Trigonal NbPI from first principles

This crystal was modelled from NbAsI (P3m1; itself made from CrTe2 by substitution) by replacing As by P.

PBE+D3(BJ): plane-wave DFT (VASP), gave the structure

Computing times, on virtual CPUs of a shared server
Method | k-points | One run
PBE+D3(BJ) (VASP) | 12×12×6 | 51 s on 1 CPU
r2SCAN (VASP) | 12×12×6 | 3.5 min on 1 CPU
One run is the wall time to compute the 3-atom cell from scratch, at fixed geometry with those k-points, plus any analysis of its bands, orbitals and charges, which differs between methods.

A machine-learned potential finds that this structure, once disturbed, distorts and gains at least 9 meV per atom. The density of states is a broadened average over interpolated bands, and can be 20% or more from the value at the Fermi level itself. The formation energy's elemental references include the I2 molecule and orthorhombic P. The Fermi velocity is from interpolated bands, which at times puts it 10 to 20% too low.

The crystal is trigonal (P3m1). Its primitive cell in JSON:
{"lattice_angstrom": [[3.5261, 0.0, 0.0], [-1.7631, 3.0537, 0.0], [0.0, 0.0, 6.087]], "species": ["P", "Nb", "I"], "fractional": [[0.6667, 0.3333, 0.7646], [0.0, 0.0, 0.535], [0.3333, 0.6667, 0.2004]]}

Property | PBE+D3(BJ)
Formation energy (eV/atom) | −0.370
Volume per atom (Å³) | 21.85
Density of states at E_F (states/eV per atom) | 0.99
Mean Fermi velocity (10⁵ m/s) | 3.0

It has no band gap in PBE+D3(BJ), and the states at the Fermi level are mainly Nb d. Local-orbital LDA in the program SIESTA disagrees on the formation energy, giving −0.507 eV/atom.